Crystal record: CsRbS (P63/mmc)

This crystal was derived from CsNaS (P63/mmc) by replacing Na by Rb.

VASP relaxed the cell in PBEsol, with PBE PAW potentials (S, Rb_sv, Cs_sv), a 520 eV cutoff, Gaussian smearing of 0.02 eV. That geometry also served for the hybrid HSE06 (Quantum ESPRESSO). A copy was also relaxed with the machine-learned potential PET-OMAD-S.

Computing times, on virtual CPUs of a shared Intel Xeon server
Method | k-points | One run
PBEsol (VASP) | 6×6×3 | not given
r2SCAN (VASP) | 6×6×3 | not given
TASK (GPAW) | 6×6×3 | 2.4 min on 2 CPUs
HSE06 (Quantum ESPRESSO) | 3×3×2 | not given
HSE06+BSE (VASP) | 7×7×3 | not given
PET-OMAD-S | n/a | under 1 s on 1 CPU
One run is the wall time to compute the 6-atom cell from scratch, at fixed geometry with those k-points, plus any analysis of its bands, orbitals and charges, which differs between methods. The time of a method with +BSE in its name includes its semilocal bands and screening, but not the run whose gap it borrows.

The cell's proportions changed by 48% as it relaxed. A machine-learned potential finds that this structure, once disturbed, distorts and gains at least 59 meV per atom. The formation energy's elemental references include the S8 molecule.

The crystal is hexagonal (P63/mmc). Its primitive cell in extended XYZ format, in Å:
6
Lattice="5.554 0 0 -2.777 4.8099 0 0 0 7.625" pbc="T T T"
Rb 0 3.207 1.906
Rb 2.777 1.603 5.719
S 0 3.207 5.719
S 2.777 1.603 1.906
Cs 0 0 0
Cs 0 0 3.813

Property | PBEsol | HSE06 | PET-OMAD-S
Band gap (eV) | 2.44 | 3.49 | n/a
Formation energy (eV/atom) | −1.003 | n/a | −1.014
Volume per atom (Å³) | 33.95 | n/a | 33.69
Bulk modulus (GPa) | 18 | n/a | 19
Harmonic-mean electron mass (m_e) | 0.274 | n/a | n/a

In PBEsol the gap is direct; the valence edge is mainly S p; the conduction edge is mainly Cs s, S s and Rb s. TASK in the program GPAW disagrees on the harmonic-mean electron mass, giving 0.515 m_e. LDA in the program GPAW disagrees on the harmonic-mean electron mass, giving 0.383 m_e. Excitons were added by the Bethe-Salpeter equation (HSE06+BSE, in VASP), on r2SCAN bands moved rigidly to the gap of HSE06. In tests, such excitons' binding energies lay 10 to 90% above those of published calculations. The ions are held still. In a polar crystal their screening weakens the real binding, at times severalfold if it is well under 1 eV. The equation's k-mesh and limited bands can put its refractive index 5% off, or 10% near the absorption edge. HSE06's gap is often 1 to 3 eV too narrow in a wide-gap crystal, and about 1 eV in a thin film, which puts the excitons too low by as much, and an index up to 15% too high. In HSE06+BSE, the lowest direct exciton's binding energy is 0.54 eV, the lowest bright exciton's energy is 2.95 eV and the mean refractive index at 589 nm is 2.28. The binding energy counts from the smallest direct gap, and that exciton is bright.

At 0 K, PBEsol finds a vibration that is very soft or unstable.